Relaxed structures: HoSb2O4Cl

In HoSb2O4Cl, every Ho atom was replaced by Y, Er or Lu. Each began in the structure of HoSb2O4Cl, and the atoms and the lattice relaxed within its symmetry.

HoSb2O4Cl (P4/mmm), spin-polarized, relaxed in BLYP+U (our DFT code):
{"group": "P4/mmm", "cell": {"a": 3.857, "c": 9.177}, "sites": [["Cl", "1b", 0, 0, 0.5], ["Ho", "1a", 0, 0, 0], ["O", "4i", 0, 0.5, 0.1548], ["Sb", "2h", 0.5, 0.5, 0.2709]]}

HoSb2O4Cl (P4/mmm), spin-polarized, relaxed in r2SCAN (our DFT code):
{"group": "P4/mmm", "cell": {"a": 3.768, "c": 8.794}, "sites": [["Cl", "1b", 0, 0, 0.5], ["Ho", "1a", 0, 0, 0], ["O", "4i", 0, 0.5, 0.1592], ["Sb", "2h", 0.5, 0.5, 0.2781]]}

YSb2O4Cl (P4/mmm), relaxed in BLYP+U (our DFT code):
{"group": "P4/mmm", "cell": {"a": 3.856, "c": 9.171}, "sites": [["Cl", "1b", 0, 0, 0.5], ["O", "4i", 0, 0.5, 0.1545], ["Sb", "2h", 0.5, 0.5, 0.2707], ["Y", "1a", 0, 0, 0]]}

YSb2O4Cl (P4/mmm), relaxed in r2SCAN (our DFT code):
{"group": "P4/mmm", "cell": {"a": 3.772, "c": 8.792}, "sites": [["Cl", "1b", 0, 0, 0.5], ["O", "4i", 0, 0.5, 0.1595], ["Sb", "2h", 0.5, 0.5, 0.2781], ["Y", "1a", 0, 0, 0]]}

ErSb2O4Cl (P4/mmm), spin-polarized, relaxed in BLYP+U (our DFT code):
{"group": "P4/mmm", "cell": {"a": 3.851, "c": 9.201}, "sites": [["Cl", "1b", 0, 0, 0.5], ["Er", "1a", 0, 0, 0], ["O", "4i", 0, 0.5, 0.1554], ["Sb", "2h", 0.5, 0.5, 0.2699]]}

ErSb2O4Cl (P4/mmm), spin-polarized, relaxed in r2SCAN (our DFT code):
{"group": "P4/mmm", "cell": {"a": 3.761, "c": 8.778}, "sites": [["Cl", "1b", 0, 0, 0.5], ["Er", "1a", 0, 0, 0], ["O", "4i", 0, 0.5, 0.1581], ["Sb", "2h", 0.5, 0.5, 0.2775]]}

LuSb2O4Cl (P4/mmm), relaxed in PBEsol (VASP):
{"group": "P4/mmm", "cell": {"a": 3.735, "c": 8.57}, "sites": [["Cl", "1b", 0, 0, 0.5], ["Lu", "1a", 0, 0, 0], ["O", "4i", 0, 0.5, 0.1588], ["Sb", "2h", 0.5, 0.5, 0.2832]]}

LuSb2O4Cl (P4/mmm), relaxed in BLYP+U (our DFT code):
{"group": "P4/mmm", "cell": {"a": 3.831, "c": 9.14}, "sites": [["Cl", "1b", 0, 0, 0.5], ["Lu", "1a", 0, 0, 0], ["O", "4i", 0, 0.5, 0.1517], ["Sb", "2h", 0.5, 0.5, 0.2695]]}
